Relaxed structures: MnSeO4

In MnSeO4, every Mn atom was replaced by Mg, Fe or Cu. Each began in the structure of MnSeO4, and the atoms and the lattice relaxed within its symmetry.

MgSeO4 (Cmcm), held on the lattice of MnSeO4, relaxed in PBEsol:
{"group": "Cmcm", "cell": {"a": 5.56, "b": 8.35, "c": 6.729}, "sites": [["Mg", "4a", 0, 0, 0], ["O", "8f", 0, 0.2401, 0.0465], ["O", "8g", 0.2461, 0.4651, 0.25], ["Se", "4c", 0, 0.3474, 0.25]]}
